Relaxed structures: Li5Sn2

One point defect at a time was put into Li5Sn2: Li vacancy (next to 5 Li and 3 Sn); Li vacancy (next to 4 Li and 4 Sn); Sn vacancy. The perfect cell has 28 atoms. Its lattice was held, and the atoms relaxed.

Li5Sn2 (R-3m), relaxed in r2SCAN (VASP):
{"group": "R-3m", "cell": {"a": 4.7, "c": 19.623}, "sites": [["Li", "3b", 0, 0, 0.5], ["Li", "6c", 0, 0, 0.213], ["Li", "6c", 0, 0, 0.3539], ["Sn", "6c", 0, 0, 0.0732]]}

A neutral Li vacancy (next to 5 Li and 3 Sn) in Li5Sn2 (R-3m), 28-atom cell, relaxed in r2SCAN (VASP):
{"group": "R3m", "cell": {"a": 9.399, "c": 19.623}, "sites": [["Li", "3a", 0, 0, 0.0124], ["Li", "3a", 0, 0, 0.2753], ["Li", "3a", 0, 0, 0.7113], ["Li", "3a", 0, 0, 0.8543], ["Li", "9b", 0.0022, 0.5011, 0.999], ["Li", "9b", 0.0044, 0.5022, 0.1484], ["Li", "9b", 0.0249, 0.5124, 0.8504], ["Li", "9b", 0.1671, 0.3343, 0.6224], ["Li", "9b", 0.1683, 0.3366, 0.0455], ["Sn", "3a", 0, 0, 0.4245], ["Sn", "3a", 0, 0, 0.5705], ["Sn", "9b", 0.0073, 0.5036, 0.5738], ["Sn", "9b", 0.1679, 0.3358, 0.7625]]}

A neutral Li vacancy (next to 5 Li and 3 Sn) in Li5Sn2 (R-3m), 28-atom cell, relaxed in PBE (VASP):
{"group": "R3m", "cell": {"a": 9.424, "c": 19.76}, "sites": [["Li", "3a", 0, 0, 0.2136], ["Li", "3a", 0, 0, 0.3562], ["Li", "3a", 0, 0, 0.5115], ["Li", "3a", 0, 0, 0.7748], ["Li", "9b", 0.002, 0.501, 0.4985], ["Li", "9b", 0.0024, 0.5012, 0.647], ["Li", "9b", 0.022, 0.511, 0.3507], ["Li", "9b", 0.1675, 0.335, 0.1218], ["Li", "9b", 0.1686, 0.3373, 0.5461], ["Sn", "3a", 0, 0, 0.0717], ["Sn", "3a", 0, 0, 0.9243], ["Sn", "9b", 0.0066, 0.5033, 0.0745], ["Sn", "9b", 0.1692, 0.3385, 0.2621]]}

A neutral Li vacancy (next to 4 Li and 4 Sn) in Li5Sn2 (R-3m), 28-atom cell, relaxed in r2SCAN (VASP):
{"group": "R3m", "cell": {"a": 9.399, "c": 19.623}, "sites": [["Li", "3a", 0, 0, 0.0058], ["Li", "3a", 0, 0, 0.1674], ["Li", "3a", 0, 0, 0.7107], ["Li", "3a", 0, 0, 0.854], ["Li", "9b", 0.0047, 0.5023, 0.2883], ["Li", "9b", 0.005, 0.5025, 0.7135], ["Li", "9b", 0.0405, 0.5202, 0.9936], ["Li", "9b", 0.1669, 0.3339, 0.477], ["Li", "9b", 0.1691, 0.3383, 0.1848], ["Sn", "3a", 0, 0, 0.4243], ["Sn", "3a", 0, 0, 0.5708], ["Sn", "9b", 0.1675, 0.3351, 0.9071], ["Sn", "9b", 0.1686, 0.3371, 0.7626]]}

A neutral Li vacancy (next to 4 Li and 4 Sn) in Li5Sn2 (R-3m), 28-atom cell, relaxed in PBE (VASP):
{"group": "R3m", "cell": {"a": 9.424, "c": 19.76}, "sites": [["Li", "3a", 0, 0, 0.0057], ["Li", "3a", 0, 0, 0.1653], ["Li", "3a", 0, 0, 0.7112], ["Li", "3a", 0, 0, 0.8544], ["Li", "9b", 0, 0.5, 0.1437], ["Li", "9b", 0.0027, 0.5013, 0.2874], ["Li", "9b", 0.004, 0.502, 0.7145], ["Li", "9b", 0.0317, 0.5159, 0.9938], ["Li", "9b", 0.1692, 0.3384, 0.185], ["Sn", "3a", 0, 0, 0.4228], ["Sn", "3a", 0, 0, 0.5713], ["Sn", "9b", 0.1681, 0.3363, 0.7621], ["Sn", "9b", 0.169, 0.338, 0.9079]]}

A neutral Sn vacancy in Li5Sn2 (R-3m), 28-atom cell, relaxed in r2SCAN (VASP):
{"group": "R3m", "cell": {"a": 9.399, "c": 19.623}, "sites": [["Li", "3a", 0, 0, 0.1436], ["Li", "3a", 0, 0, 0.2884], ["Li", "3a", 0, 0, 0.7126], ["Li", "3a", 0, 0, 0.8536], ["Li", "3a", 0, 0, 0.9964], ["Li", "9b", 0.0049, 0.5025, 0.2847], ["Li", "9b", 0.0067, 0.5034, 0.7147], ["Li", "9b", 0.0093, 0.5046, 0.1483], ["Li", "9b", 0.0095, 0.5047, 0.8585], ["Li", "9b", 0.1794, 0.3587, 0.3273], ["Sn", "3a", 0, 0, 0.5636], ["Sn", "9b", 0.002, 0.501, 0.4283], ["Sn", "9b", 0.1667, 0.3334, 0.9101]]}

A neutral Sn vacancy in Li5Sn2 (R-3m), 28-atom cell, relaxed in PBE (VASP):
{"group": "R3m", "cell": {"a": 9.424, "c": 19.76}, "sites": [["Li", "3a", 0, 0, 0.1445], ["Li", "3a", 0, 0, 0.2898], ["Li", "3a", 0, 0, 0.7128], ["Li", "3a", 0, 0, 0.8539], ["Li", "3a", 0, 0, 0.9986], ["Li", "9b", 0.0051, 0.5025, 0.2839], ["Li", "9b", 0.0104, 0.5052, 0.8582], ["Li", "9b", 0.0109, 0.5054, 0.1467], ["Li", "9b", 0.167, 0.3341, 0.0494], ["Li", "9b", 0.1784, 0.3569, 0.3272], ["Sn", "3a", 0, 0, 0.5627], ["Sn", "9b", 0.0011, 0.5006, 0.4276], ["Sn", "9b", 0.1668, 0.3335, 0.9107]]}
